Tetragonal CdNiPCl from first principles

CdNiPCl was built from MgCuNCl (I-4m2; itself made from Mg2NF by substitution) by replacing N by P, then replacing Cu by Ni, then replacing Mg by Cd.

Method
The geometry is from PBE (VASP, 450 eV cutoff) under symmetry constraints. Values from the machine-learned potential MACE-MPA-0 follow a separate relaxation.

Computing times, on virtual CPUs of a shared server
Method | k-points | One run
PBE (VASP) | 8×8×8 | 2.3 min on 2 CPUs
r2SCAN (VASP) | 8×8×8 | 5.3 min on 4 CPUs
MACE-MPA-0 | n/a | under 1 s on 1 CPU
One run is the wall time to compute the 8-atom cell from scratch, at fixed geometry with those k-points, plus any analysis of its bands, orbitals and charges, which differs between methods.

A machine-learned potential finds that this structure, once disturbed, distorts and gains at least 276 meV per atom. The density of states is a broadened average over interpolated bands, and can be 20% or more from the value at the Fermi level itself. The properties listed below are for a state with no moment on Ni. The formation energy's elemental references include orthorhombic P.

Structure
The crystal is tetragonal (I-4m2). Its primitive cell in extended XYZ format, in Å:
8
Lattice="-4.8855 0 0 0 4.8855 0 2.4427 -2.4427 -6.6651" pbc="T T T"
P 0 0 0
P -2.443 0 -3.333
Cd -2.443 2.443 -4.195
Cd 0 0 -2.47
Cl -2.443 2.443 0
Cl 0 2.443 -3.333
Ni -2.443 0 -0.92
Ni -2.443 0 -5.745

Stability
At 0 K, MACE-MPA-0 finds it unstable, with imaginary vibration at the zone centre (down to 148i cm⁻¹).

Properties
Formation energy (eV/atom): PBE gives −0.031, MACE-MPA-0 gives −0.093
Volume per atom (Å³): PBE gives 19.88, MACE-MPA-0 gives 20.33
Density of states at E_F (states/eV per atom): PBE gives 0.66

It has no band gap in PBE.